Relaxed structures: Nb2AlC

In Nb2AlC, one Nb atom in 16 was replaced by As, Sr or Y. All runs used one cell of 32 atoms, in which the atoms and the lattice relaxed.

As substituting for Nb in Nb2AlC (P63/mmc), 1 in 16, relaxed in r2SCAN:
{"group": "P3m1", "cell": {"a": 6.218, "c": 14.101}, "sites": [["Al", "1a", 0, 0, 0.2476], ["Al", "1c", "2/3", "1/3", 0.7488], ["Al", "3d", 0.0075, 0.5038, 0.247], ["Al", "3d", 0.1863, 0.3726, 0.7566], ["As", "1a", 0, 0, 0.654], ["C", "1b", "1/3", "2/3", 0.0006], ["C", "1b", "1/3", "2/3", 0.496], ["C", "3d", 0.3318, 0.1659, 0.0001], ["C", "3d", 0.3408, 0.1704, 0.4938], ["Nb", "1a", 0, 0, 0.9079], ["Nb", "1c", "2/3", "1/3", 0.0897], ["Nb", "1c", "2/3", "1/3", 0.3979], ["Nb", "3d", 0.1651, 0.3302, 0.4084], ["Nb", "3d", 0.166, 0.332, 0.0876], ["Nb", "3d", 0.501, 0.002, 0.9133], ["Nb", "3d", 0.5052, 0.0103, 0.5789]]}

As substituting for Nb in Nb2AlC (P63/mmc), 1 in 16, relaxed in PBEsol:
{"group": "P3m1", "cell": {"a": 6.179, "c": 14.002}, "sites": [["Al", "1a", 0, 0, 0.2478], ["Al", "1c", "2/3", "1/3", 0.7486], ["Al", "3d", 0.0053, 0.5026, 0.2474], ["Al", "3d", 0.1828, 0.3657, 0.7559], ["As", "1a", 0, 0, 0.6426], ["C", "1b", "1/3", "2/3", 0.0005], ["C", "1b", "1/3", "2/3", 0.4963], ["C", "3d", 0.3321, 0.166, 0.0002], ["C", "3d", 0.3385, 0.1692, 0.495], ["Nb", "1a", 0, 0, 0.9092], ["Nb", "1c", "2/3", "1/3", 0.089], ["Nb", "1c", "2/3", "1/3", 0.4004], ["Nb", "3d", 0.1653, 0.3306, 0.4089], ["Nb", "3d", 0.1662, 0.3324, 0.0876], ["Nb", "3d", 0.5009, 0.0017, 0.9132], ["Nb", "3d", 0.5041, 0.0082, 0.5803]]}

As substituting for Nb in Nb2AlC (P63/mmc), 1 in 16, relaxed in HSE06:
{"group": "P3m1", "cell": {"a": 6.191, "c": 14.034}, "sites": [["Al", "1a", 0, 0, 0.2476], ["Al", "1c", "2/3", "1/3", 0.7488], ["Al", "3d", 0.0071, 0.5035, 0.247], ["Al", "3d", 0.1846, 0.3692, 0.7567], ["As", "1a", 0, 0, 0.6491], ["C", "1b", "1/3", "2/3", 0.0007], ["C", "1b", "1/3", "2/3", 0.496], ["C", "3d", 0.3321, 0.1661, 0.0003], ["C", "3d", 0.3406, 0.1703, 0.4942], ["Nb", "1a", 0, 0, 0.9094], ["Nb", "1c", "2/3", "1/3", 0.0891], ["Nb", "1c", "2/3", "1/3", 0.3983], ["Nb", "3d", 0.1652, 0.3304, 0.4089], ["Nb", "3d", 0.166, 0.332, 0.0872], ["Nb", "3d", 0.5009, 0.0018, 0.9139], ["Nb", "3d", 0.5049, 0.0098, 0.5788]]}

As substituting for Nb in Nb2AlC (P63/mmc), 1 in 16, relaxed in HSE12s:
{"group": "P3m1", "cell": {"a": 6.181, "c": 14.032}, "sites": [["Al", "1a", 0, 0, 0.2476], ["Al", "1c", "2/3", "1/3", 0.7488], ["Al", "3d", 0.0071, 0.5036, 0.247], ["Al", "3d", 0.1847, 0.3694, 0.7568], ["As", "1a", 0, 0, 0.6497], ["C", "1b", "1/3", "2/3", 0.0008], ["C", "1b", "1/3", "2/3", 0.4961], ["C", "3d", 0.3321, 0.1661, 0.0003], ["C", "3d", 0.3407, 0.1704, 0.494], ["Nb", "1a", 0, 0, 0.9097], ["Nb", "1c", "2/3", "1/3", 0.089], ["Nb", "1c", "2/3", "1/3", 0.3983], ["Nb", "3d", 0.1652, 0.3304, 0.409], ["Nb", "3d", 0.166, 0.3321, 0.087], ["Nb", "3d", 0.5009, 0.0018, 0.9141], ["Nb", "3d", 0.505, 0.0099, 0.5785]]}

Sr substituting for Nb in Nb2AlC (P63/mmc), 1 in 16, relaxed in r2SCAN:
{"group": "P3m1", "cell": {"a": 6.28, "c": 14.101}, "sites": [["Al", "1a", 0, 0, 0.2483], ["Al", "1c", "2/3", "1/3", 0.7466], ["Al", "3d", 0.0067, 0.5034, 0.248], ["Al", "3d", 0.1838, 0.3676, 0.7597], ["C", "1b", "1/3", "2/3", 0.0025], ["C", "1b", "1/3", "2/3", 0.496], ["C", "3d", 0.332, 0.166, 0.0025], ["C", "3d", 0.3453, 0.1727, 0.4925], ["Nb", "1a", 0, 0, 0.9116], ["Nb", "1c", "2/3", "1/3", 0.0921], ["Nb", "1c", "2/3", "1/3", 0.4007], ["Nb", "3d", 0.1662, 0.3324, 0.408], ["Nb", "3d", 0.1663, 0.3325, 0.0899], ["Nb", "3d", 0.5014, 0.0027, 0.9167], ["Nb", "3d", 0.5028, 0.0056, 0.5802], ["Sr", "1a", 0, 0, 0.6098]]}

Sr substituting for Nb in Nb2AlC (P63/mmc), 1 in 16, relaxed in PBEsol:
{"group": "P3m1", "cell": {"a": 6.245, "c": 14.008}, "sites": [["Al", "1a", 0, 0, 0.2481], ["Al", "1c", "2/3", "1/3", 0.7467], ["Al", "3d", 0.0053, 0.5027, 0.2479], ["Al", "3d", 0.1827, 0.3654, 0.7595], ["C", "1b", "1/3", "2/3", 0.0025], ["C", "1b", "1/3", "2/3", 0.4959], ["C", "3d", 0.332, 0.166, 0.0025], ["C", "3d", 0.3441, 0.1721, 0.4927], ["Nb", "1a", 0, 0, 0.9126], ["Nb", "1c", "2/3", "1/3", 0.0911], ["Nb", "1c", "2/3", "1/3", 0.4016], ["Nb", "3d", 0.1662, 0.3325, 0.4082], ["Nb", "3d", 0.1663, 0.3326, 0.0895], ["Nb", "3d", 0.5012, 0.0024, 0.917], ["Nb", "3d", 0.5024, 0.0048, 0.5801], ["Sr", "1a", 0, 0, 0.6092]]}

Sr substituting for Nb in Nb2AlC (P63/mmc), 1 in 16, relaxed in HSE06:
{"group": "P3m1", "cell": {"a": 6.251, "c": 14.043}, "sites": [["Al", "1a", 0, 0, 0.2481], ["Al", "1c", "2/3", "1/3", 0.7466], ["Al", "3d", 0.0054, 0.5027, 0.2479], ["Al", "3d", 0.1821, 0.3643, 0.7598], ["C", "1b", "1/3", "2/3", 0.0024], ["C", "1b", "1/3", "2/3", 0.4961], ["C", "3d", 0.3322, 0.1661, 0.0025], ["C", "3d", 0.345, 0.1725, 0.4927], ["Nb", "1a", 0, 0, 0.9124], ["Nb", "1c", "2/3", "1/3", 0.0913], ["Nb", "1c", "2/3", "1/3", 0.4011], ["Nb", "3d", 0.1662, 0.3324, 0.4084], ["Nb", "3d", 0.1663, 0.3325, 0.0894], ["Nb", "3d", 0.5013, 0.0026, 0.9171], ["Nb", "3d", 0.5029, 0.0058, 0.5797], ["Sr", "1a", 0, 0, 0.6091]]}

Sr substituting for Nb in Nb2AlC (P63/mmc), 1 in 16, relaxed in HSE12s:
{"group": "P3m1", "cell": {"a": 6.242, "c": 14.035}, "sites": [["Al", "1a", 0, 0, 0.2482], ["Al", "1c", "2/3", "1/3", 0.7466], ["Al", "3d", 0.0052, 0.5026, 0.2479], ["Al", "3d", 0.1822, 0.3644, 0.7598], ["C", "1b", "1/3", "2/3", 0.0024], ["C", "1b", "1/3", "2/3", 0.4961], ["C", "3d", 0.3322, 0.1661, 0.0025], ["C", "3d", 0.3451, 0.1725, 0.4926], ["Nb", "1a", 0, 0, 0.9126], ["Nb", "1c", "2/3", "1/3", 0.0911], ["Nb", "1c", "2/3", "1/3", 0.4012], ["Nb", "3d", 0.1662, 0.3323, 0.4086], ["Nb", "3d", 0.1662, 0.3325, 0.0893], ["Nb", "3d", 0.5013, 0.0026, 0.9173], ["Nb", "3d", 0.5029, 0.0059, 0.5796], ["Sr", "1a", 0, 0, 0.6091]]}

Y substituting for Nb in Nb2AlC (P63/mmc), 1 in 16, relaxed in r2SCAN:
{"group": "P3m1", "cell": {"a": 6.256, "c": 14.048}, "sites": [["Al", "1a", 0, 0, 0.249], ["Al", "1c", "2/3", "1/3", 0.748], ["Al", "3d", 0.0047, 0.5024, 0.2486], ["Al", "3d", 0.1781, 0.3562, 0.7564], ["C", "1b", "1/3", "2/3", 0.0015], ["C", "1b", "1/3", "2/3", 0.4977], ["C", "3d", 0.3322, 0.1661, 0.0016], ["C", "3d", 0.3416, 0.1708, 0.4949], ["Nb", "1a", 0, 0, 0.91], ["Nb", "1c", "2/3", "1/3", 0.0912], ["Nb", "1c", "2/3", "1/3", 0.4045], ["Nb", "3d", 0.1664, 0.3327, 0.0896], ["Nb", "3d", 0.1664, 0.3328, 0.4089], ["Nb", "3d", 0.501, 0.002, 0.9148], ["Nb", "3d", 0.5019, 0.0039, 0.5842], ["Y", "1a", 0, 0, 0.6008]]}

Y substituting for Nb in Nb2AlC (P63/mmc), 1 in 16, relaxed in PBEsol:
{"group": "P3m1", "cell": {"a": 6.224, "c": 13.955}, "sites": [["Al", "1a", 0, 0, 0.2488], ["Al", "1c", "2/3", "1/3", 0.7482], ["Al", "3d", 0.0037, 0.5019, 0.2485], ["Al", "3d", 0.1772, 0.3544, 0.7563], ["C", "1b", "1/3", "2/3", 0.0016], ["C", "1b", "1/3", "2/3", 0.4977], ["C", "3d", 0.3321, 0.166, 0.0015], ["C", "3d", 0.3408, 0.1704, 0.4951], ["Nb", "1a", 0, 0, 0.911], ["Nb", "1c", "2/3", "1/3", 0.0904], ["Nb", "1c", "2/3", "1/3", 0.4052], ["Nb", "3d", 0.1664, 0.3328, 0.0892], ["Nb", "3d", 0.1665, 0.3329, 0.4092], ["Nb", "3d", 0.5009, 0.0018, 0.9151], ["Nb", "3d", 0.5017, 0.0034, 0.584], ["Y", "1a", 0, 0, 0.6001]]}

Y substituting for Nb in Nb2AlC (P63/mmc), 1 in 16, relaxed in HSE06:
{"group": "P3m1", "cell": {"a": 6.229, "c": 13.985}, "sites": [["Al", "1a", 0, 0, 0.2489], ["Al", "1c", "2/3", "1/3", 0.748], ["Al", "3d", 0.0043, 0.5021, 0.2485], ["Al", "3d", 0.1771, 0.3542, 0.7567], ["C", "1b", "1/3", "2/3", 0.0015], ["C", "1b", "1/3", "2/3", 0.4978], ["C", "3d", 0.3323, 0.1661, 0.0016], ["C", "3d", 0.3415, 0.1707, 0.495], ["Nb", "1a", 0, 0, 0.9108], ["Nb", "1c", "2/3", "1/3", 0.0906], ["Nb", "1c", "2/3", "1/3", 0.4046], ["Nb", "3d", 0.1663, 0.3326, 0.0891], ["Nb", "3d", 0.1664, 0.3328, 0.4093], ["Nb", "3d", 0.501, 0.002, 0.9153], ["Nb", "3d", 0.5022, 0.0044, 0.5836], ["Y", "1a", 0, 0, 0.6004]]}

Y substituting for Nb in Nb2AlC (P63/mmc), 1 in 16, relaxed in HSE12s:
{"group": "P3m1", "cell": {"a": 6.221, "c": 13.977}, "sites": [["Al", "1a", 0, 0, 0.2489], ["Al", "1c", "2/3", "1/3", 0.748], ["Al", "3d", 0.0041, 0.502, 0.2485], ["Al", "3d", 0.1771, 0.3543, 0.7567], ["C", "1b", "1/3", "2/3", 0.0015], ["C", "1b", "1/3", "2/3", 0.4978], ["C", "3d", 0.3323, 0.1661, 0.0016], ["C", "3d", 0.3416, 0.1708, 0.4949], ["Nb", "1a", 0, 0, 0.911], ["Nb", "1c", "2/3", "1/3", 0.0904], ["Nb", "1c", "2/3", "1/3", 0.4047], ["Nb", "3d", 0.1663, 0.3326, 0.0889], ["Nb", "3d", 0.1664, 0.3328, 0.4095], ["Nb", "3d", 0.501, 0.0019, 0.9155], ["Nb", "3d", 0.5022, 0.0044, 0.5834], ["Y", "1a", 0, 0, 0.6004]]}
